Relaxed structures: ZrTaSe2Te2

One point defect at a time was put into ZrTaSe2Te2: Zr-on-Se antisite; Zr vacancy; Te-on-Ta antisite. The perfect cell has 24 atoms. Its lattice was held, and the atoms relaxed.

A neutral Zr-on-Se antisite in ZrTaSe2Te2 (P2/m), 24-atom cell, relaxed in PBEsol:
24
Lattice="-6.2427 0 6.4691 6.4324 0 6.662 -6.3375 7.2172 -0.0964" pbc="T T T"
Se -4.294 3.704 1.486
Te -1.167 1.804 1.845
Te -5.074 5.448 4.509
Te -5.146 1.802 4.552
Te 1.263 1.769 4.606
Se -2.012 0 4.864
Se -2.083 3.525 4.895
Se 4.231 0 5.105
Zr -6.309 3.649 6.404
Ta -9.448 5.559 6.37
Ta -3.111 1.658 6.466
Zr 0.028 3.568 6.501
Ta -3.109 5.195 6.515
Zr 0.075 0 6.569
Zr 6.374 0 6.61
Ta 3.229 2.022 6.611
Se 2.231 0 8.06
Se -4.199 3.514 8.052
Te -7.444 5.388 8.388
Te -1.072 5.413 8.411
Te -1.107 1.829 8.484
Zr -3.238 0 8.92
Te -5.052 5.415 11.118
Se -1.988 3.692 11.461

A neutral Zr vacancy in ZrTaSe2Te2 (P2/m), 24-atom cell, relaxed in PBEsol:
{"group": "C2/m", "cell": {"a": 12.677, "b": 14.434, "c": 8.99, "beta": 133.11}, "sites": [["Se", "4i", 0.2159, 0.5, 0.7695], ["Se", "4i", 0.2175, 0, 0.7629], ["Se", "8j", 0.213, 0.251, 0.7612], ["Ta", "8j", 0.2471, 0.3771, 0.9932], ["Te", "8j", 0.0431, 0.1114, 0.2719], ["Te", "8j", 0.0573, 0.371, 0.2905], ["Zr", "2b", 0, 0.5, 0], ["Zr", "4g", 0, 0.2427, 0]]}

A neutral Te-on-Ta antisite in ZrTaSe2Te2 (P2/m), 24-atom cell, relaxed in PBEsol:
{"group": "C2/m", "cell": {"a": 12.677, "b": 14.434, "c": 8.99, "beta": 133.11}, "sites": [["Se", "8j", 0.0312, 0.364, 0.2381], ["Se", "8j", 0.0402, 0.1217, 0.2481], ["Ta", "2a", 0, 0, 0], ["Ta", "4g", 0, 0.2366, 0], ["Te", "2b", 0, 0.5, 0], ["Te", "4i", 0.1779, 0, 0.6952], ["Te", "4i", 0.1965, 0.5, 0.7091], ["Te", "8j", 0.1984, 0.2505, 0.7082], ["Zr", "8j", 0.2457, 0.1259, 0.9987]]}
